GeSiS2Se2 (C2)

GeSiS2Se2 was derived from GeSiS2Se2 (C2; itself made from GeSe2 by substitution) by rearranging the S and Se atoms into a pattern of space group C2.

Method
LDA: plane-wave DFT (GPAW), gave the structure
HSE06: hybrid DFT (VASP), at the LDA geometry
PET-OMAD-S: machine-learned potential, relaxed for itself

Computing times, on virtual CPUs of a shared server
Method | k-points | One run
LDA (GPAW) | 4×4×3 | 74 s on 2 CPUs
rSCAN (VASP) | 4×4×3 | not given
HSE06 (VASP) | 3×3×2 | not given
PET-OMAD-S | n/a | under 1 s on 1 CPU
One run is the wall time to compute the 12-atom cell from scratch, at fixed geometry with those k-points, plus any analysis of its bands, orbitals and charges, which differs between methods.

The HSE06 k-mesh misses a band edge, which was reached by a step of 0.40 eV along the LDA bands. The formation energy's elemental references include the S8 molecule.

Structure
Monoclinic, C2 (No. 5), with a = 7.827 Å, b = 9.064 Å, c = 7.821 Å, β = 90.1°
Si 4c (0.253, 0.246, 0.260)
S 4c (0.016, 0.130, 0.258), 4c (0.255, 0.372, 0.491)
Se 4c (0.002, 0.619, 0.264), 4c (0.260, 0.362, 0.004)
Ge 2a (0, 0.492, 0), 2b (0, 0.999, 1/2)

Si has 2 S at 2.14 and 2 Se at 2.26 Å.

Properties
Property | Method and value
Band gap (eV) | LDA gives 1.37, HSE06 gives 2.43
Formation energy (eV/atom) | LDA gives −0.431, PET-OMAD-S gives −0.404
Volume per atom (Å³) | LDA gives 23.12, PET-OMAD-S gives 24.44
Bulk modulus (GPa) | PET-OMAD-S gives 21
Harmonic-mean electron mass (m_e) | LDA gives 0.491
Harmonic-mean hole mass (m_e) | LDA gives 0.51

In LDA the gap is indirect; the valence edge is mainly Se p and S p; the conduction edge is mainly Ge s and Se p.

Stability
At 0 K, PET-OMAD-S finds no imaginary vibration in a supercell of 48 atoms. In LDA another ordering, of space group C2, lies 3 meV/atom lower.